Relaxed structures from a DFT study of Br on Se's site in As2Se3 (C2/m)

They can include metastable forms and reference structures, such as a clean host or a free molecule. Learned potentials proposed many of the starting structures, and made any amorphous part.

A periodic cell (20 As, 1 Br and 29 Se atoms, charge -1), relaxed in r2SCAN+rVV10:
50
Lattice="-0.8078 0 9.4708 6.8407 -9.333 0.0162 6.8407 9.333 0.0162" pbc="T T T"
Se 5.043 -5.607 0.185
Se 5.029 1.907 0.247
Se 5 -1.794 0.326
Se 4.968 5.595 0.271
Se 11.878 -0.073 0.376
As 2.71 -1.858 1.221
As 9.543 3.679 1.222
As 9.453 -3.682 1.293
As 9.613 0.03 1.386
As 2.79 1.986 1.503
Se 7.1 -7.462 2.773
Se 7.013 -3.722 2.792
Se 7.089 0.048 2.793
Se 7.222 3.769 2.753
Se 7.073 7.398 2.859
Se 3.448 -0.008 3.245
Se 10.384 1.853 3.174
Se 3.718 3.713 3.163
Se 3.591 -3.756 3.305
Se 10.267 -1.87 3.262
As 8.154 1.873 4.107
As 8.036 -1.835 4.152
As 1.221 -0.036 4.155
As 8.136 5.594 4.176
As 7.67 -5.613 4.311
As 4.405 2.155 5.001
As 4.558 -2.124 5.09
As 5.277 -5.695 5.193
As 11.602 -0.013 5.409
As 4.616 5.684 5.38
Se 2.465 -1.905 6.228
Se 9.248 -3.693 6.347
Se 9.362 0.015 6.285
Se 2.363 1.922 6.253
Se 9.205 3.682 6.479
Se 5.594 3.766 6.543
Se 5.728 -3.785 6.611
Br 5.887 -0.123 6.706
Se 5.775 -7.515 6.799
Se 5.704 7.487 6.794
As 3.245 -3.898 7.968
As 10.129 1.974 8.024
As 3.262 3.742 8.111
As 10.186 -1.832 8.269
As 3.383 0.01 8.256
Se 1.067 -0.045 9.187
Se 7.831 5.579 9.204
Se 7.823 -5.613 9.277
Se 7.812 -1.861 9.264
Se 7.826 1.864 9.27

A periodic cell (20 As, 1 Br and 29 Se atoms, charge -1), relaxed in r2SCAN+rVV10:
50
Lattice="-0.8078 0 9.4708 6.8407 -9.333 0.0162 6.8407 9.333 0.0162" pbc="T T T"
Se 4.992 -1.874 0.328
Se 4.989 5.575 0.291
Se 5.034 -5.636 0.355
Se 11.83 -0.032 0.357
Se 4.963 1.948 0.351
As 2.643 -2.075 1.12
As 2.611 2.025 1.179
As 9.47 -3.751 1.319
As 9.556 3.744 1.323
As 9.517 0.001 1.403
Se 7.001 7.448 2.687
Se 6.961 -7.471 2.758
Se 7.058 -3.711 2.795
Se 7.08 0.029 2.803
Se 7.036 3.735 2.765
Se 3.413 -3.708 3.144
Se 3.323 -0.044 3.097
Se 10.285 -1.871 3.221
Se 10.274 1.881 3.232
Se 3.392 3.701 3.159
As 1.043 -0.012 4.031
As 8.021 5.607 4.047
As 8.021 -5.617 4.123
As 8.059 1.9 4.145
As 8.094 -1.895 4.162
As 4.392 1.371 4.833
As 4.914 -1.028 5.294
As 5.024 -5.633 5.525
As 11.752 -0.03 5.506
As 4.917 5.559 5.485
Se 9.462 -3.746 6.24
Se 2.477 1.791 6.189
Se 2.841 -1.805 6.263
Se 9.489 0.004 6.287
Se 9.563 3.756 6.284
Se 5.724 3.748 6.819
Se 5.842 -7.553 6.897
Se 5.895 -3.88 6.898
Se 5.802 7.466 6.878
Br 6.208 -0.148 7.206
As 3.628 -3.745 8.036
As 3.502 3.732 8.076
As 10.158 -1.886 8.229
As 3.264 -0.024 8.175
As 10.172 1.859 8.224
Se 1.011 -0.024 9.037
Se 7.853 5.538 9.123
Se 7.754 -5.56 9.164
Se 7.845 1.869 9.209
Se 7.825 -1.908 9.268

A periodic cell (As2Se3), relaxed in HSE06:
{"group": "P-1", "cell": {"a": 3.733, "b": 7.091, "c": 9.505, "alpha": 94.57, "beta": 90.0, "gamma": 105.26}, "sites": [["As", "2i", 0.1147, 0.2294, 0.4286], ["As", "2i", 0.2937, 0.588, 0.8624], ["Se", "2i", 0.1325, 0.2657, 0.9703], ["Se", "2i", 0.2715, 0.5432, 0.337], ["Se", "2i", 0.4644, 0.9288, 0.7124]]}

A periodic cell (20 As, 1 Br and 29 Se atoms, charge +1), relaxed in HSE06:
50
Lattice="-0.8078 0 9.4708 6.8407 -9.333 0.0162 6.8407 9.333 0.0162" pbc="T T T"
Se 5.051 1.883 0.249
Se 5.013 -5.623 0.272
Se 5.046 -1.887 0.257
Se 5.02 5.624 0.269
Se 11.83 0.002 0.377
As 9.553 -3.668 1.215
As 2.768 -1.842 1.232
As 2.77 1.841 1.214
As 9.543 3.667 1.22
As 9.561 -0.001 1.448
Se 7.139 -7.441 2.776
Se 7.132 -3.786 2.807
Se 7.086 -0.004 2.779
Se 7.127 3.781 2.806
Se 7.136 7.443 2.777
Se 10.281 -1.836 3.197
Se 3.477 -0.002 3.22
Se 10.277 1.833 3.199
Se 3.501 -3.765 3.391
Se 3.503 3.767 3.397
As 8.073 -1.863 4.118
As 1.254 -0.001 4.081
As 8.068 1.858 4.117
As 8.032 -5.624 4.185
As 8.035 5.62 4.181
As 4.543 -2.181 5.073
As 4.541 2.19 5.06
As 4.773 -5.727 5.429
As 4.777 5.73 5.428
As 11.678 0.001 5.515
Se 9.396 -3.682 6.347
Se 2.533 -1.894 6.308
Se 9.433 -0.001 6.335
Se 2.539 1.892 6.307
Se 9.39 3.683 6.346
Se 5.709 -3.814 6.593
Se 5.713 3.815 6.587
Br 5.842 -0.026 6.778
Se 5.75 -7.506 6.888
Se 5.752 7.509 6.89
As 3.356 -3.778 8.11
As 3.507 -0.01 8.096
As 3.365 3.768 8.101
As 10.186 -1.836 8.208
As 10.183 1.832 8.212
Se 7.914 -5.62 9.17
Se 7.845 -1.918 9.244
Se 1.127 -0.003 9.181
Se 7.843 1.91 9.246
Se 7.908 5.614 9.18

A periodic cell (20 As, 1 Br and 29 Se atoms, charge -1), relaxed in HSE06:
50
Lattice="-0.8078 0 9.4708 6.8407 -9.333 0.0162 6.8407 9.333 0.0162" pbc="T T T"
Se 4.941 5.617 0.25
Se 5.009 -5.689 0.325
Se 11.81 -0.032 0.303
Se 4.943 -1.891 0.409
Se 4.957 1.909 0.352
As 9.509 3.619 1.18
As 9.481 -3.634 1.294
As 2.645 -1.941 1.253
As 9.525 0.115 1.318
As 2.717 1.814 1.358
Se 7.019 3.699 2.702
Se 6.991 7.474 2.731
Se 7.07 -7.489 2.827
Se 7.135 -3.742 2.822
Se 7.089 0.026 2.788
Se 3.318 -3.699 2.997
Se 3.387 -0.063 3.135
Se 10.267 1.907 3.134
Se 10.296 -1.841 3.182
Se 3.456 3.685 3.242
As 8.059 1.893 4.045
As 7.97 5.591 3.98
As 8.128 -1.832 4.137
As 1.183 -0.033 4.063
As 8.082 -5.617 4.162
As 4.712 2.04 5.238
As 5.021 -4.997 5.429
As 4.966 -2.535 5.356
As 4.762 5.656 5.382
As 11.814 -0.015 5.532
Se 9.524 0.022 6.223
Se 9.363 -3.739 6.26
Se 2.81 -1.976 6.28
Se 2.578 1.81 6.255
Se 9.666 3.824 6.256
Se 5.715 3.795 6.632
Br 6 0.369 6.666
Se 5.739 7.373 6.833
Se 5.836 -7.678 6.96
Se 6.04 -3.713 7.187
As 3.334 -3.753 8.149
As 10.399 1.862 8.091
As 10.129 -1.835 8.176
As 3.382 -0.032 8.212
As 3.246 3.738 8.201
Se 1.12 0.026 9.044
Se 7.879 5.55 9.041
Se 7.836 -5.59 9.226
Se 7.816 -1.855 9.226
Se 7.831 1.829 9.166

A periodic cell (As2Se3), relaxed in DD-RSH-CAM:
{"group": "P-1", "cell": {"a": 3.733, "b": 7.091, "c": 9.505, "alpha": 94.57, "beta": 90.0, "gamma": 105.26}, "sites": [["As", "2i", 0.1145, 0.229, 0.4295], ["As", "2i", 0.2942, 0.5888, 0.8621], ["Se", "2i", 0.1321, 0.2648, 0.9699], ["Se", "2i", 0.2718, 0.5439, 0.3372], ["Se", "2i", 0.4645, 0.929, 0.7129]]}

A periodic cell (20 As, 1 Br and 29 Se atoms, charge +1), relaxed in DD-RSH-CAM:
50
Lattice="-0.8078 0 9.4708 6.8407 -9.333 0.0162 6.8407 9.333 0.0162" pbc="T T T"
Se 5.054 1.885 0.249
Se 5.017 -5.621 0.273
Se 5.049 -1.889 0.257
Se 5.023 5.622 0.27
Se 11.837 0.002 0.373
As 9.544 -3.669 1.222
As 2.76 -1.848 1.239
As 2.762 1.847 1.221
As 9.535 3.668 1.228
As 9.552 -0.001 1.444
Se 7.146 -7.441 2.777
Se 7.133 -3.785 2.805
Se 7.094 -0.004 2.778
Se 7.129 3.779 2.803
Se 7.143 7.443 2.777
Se 10.289 -1.84 3.204
Se 3.488 -0.002 3.223
Se 10.285 1.836 3.206
Se 3.514 -3.769 3.384
Se 3.516 3.771 3.39
As 8.078 -1.865 4.13
As 1.258 -0.001 4.094
As 8.072 1.859 4.13
As 8.037 -5.62 4.191
As 8.04 5.617 4.188
As 4.545 -2.163 5.065
As 4.542 2.171 5.052
As 4.77 -5.716 5.417
As 4.775 5.718 5.415
As 11.679 0.001 5.501
Se 9.387 -3.683 6.341
Se 2.525 -1.89 6.299
Se 9.43 -0.001 6.328
Se 2.531 1.888 6.298
Se 9.38 3.684 6.34
Se 5.704 -3.804 6.599
Se 5.708 3.804 6.595
Br 5.843 -0.026 6.772
Se 5.747 -7.502 6.885
Se 5.75 7.505 6.886
As 3.36 -3.775 8.11
As 3.499 -0.01 8.101
As 3.368 3.766 8.102
As 10.192 -1.837 8.206
As 10.189 1.833 8.21
Se 7.904 -5.618 9.173
Se 7.839 -1.911 9.248
Se 1.12 -0.003 9.185
Se 7.837 1.903 9.249
Se 7.898 5.613 9.183

A periodic cell (20 As, 1 Br and 29 Se atoms, charge -1), relaxed in DD-RSH-CAM:
50
Lattice="-0.8078 0 9.4708 6.8407 -9.333 0.0162 6.8407 9.333 0.0162" pbc="T T T"
Se 4.999 -5.672 0.336
Se 11.818 -0.035 0.302
Se 4.957 1.918 0.334
Se 4.952 5.615 0.25
Se 4.945 -1.89 0.405
As 9.493 3.639 1.195
As 9.481 -3.647 1.302
As 2.634 -1.932 1.255
As 9.524 0.102 1.327
As 2.711 1.815 1.366
Se 7.019 3.696 2.695
Se 6.994 7.479 2.717
Se 7.071 -7.478 2.815
Se 7.148 -3.749 2.822
Se 7.095 0.023 2.788
Se 3.325 -3.703 3.004
Se 3.409 -0.072 3.142
Se 10.273 1.912 3.136
Se 10.305 -1.837 3.181
Se 3.473 3.679 3.247
As 7.971 5.593 3.991
As 8.133 -1.831 4.15
As 1.189 -0.029 4.06
As 8.06 1.894 4.062
As 8.089 -5.619 4.179
As 4.688 2.047 5.225
As 4.967 -2.545 5.343
As 5.025 -5.024 5.436
As 4.761 5.652 5.374
As 11.817 -0.007 5.528
Se 9.516 0.032 6.221
Se 9.354 -3.727 6.252
Se 2.804 -1.98 6.261
Se 2.558 1.804 6.255
Se 9.655 3.819 6.256
Se 5.708 3.79 6.637
Br 5.975 0.374 6.657
Se 5.741 7.369 6.834
Se 5.85 -7.679 6.965
Se 6.042 -3.718 7.192
As 10.375 1.865 8.1
As 3.347 -3.749 8.155
As 10.136 -1.837 8.171
As 3.38 -0.035 8.197
As 3.256 3.746 8.188
Se 7.879 5.559 9.038
Se 1.103 0.025 9.053
Se 7.85 1.831 9.142
Se 7.83 -5.591 9.234
Se 7.816 -1.865 9.233
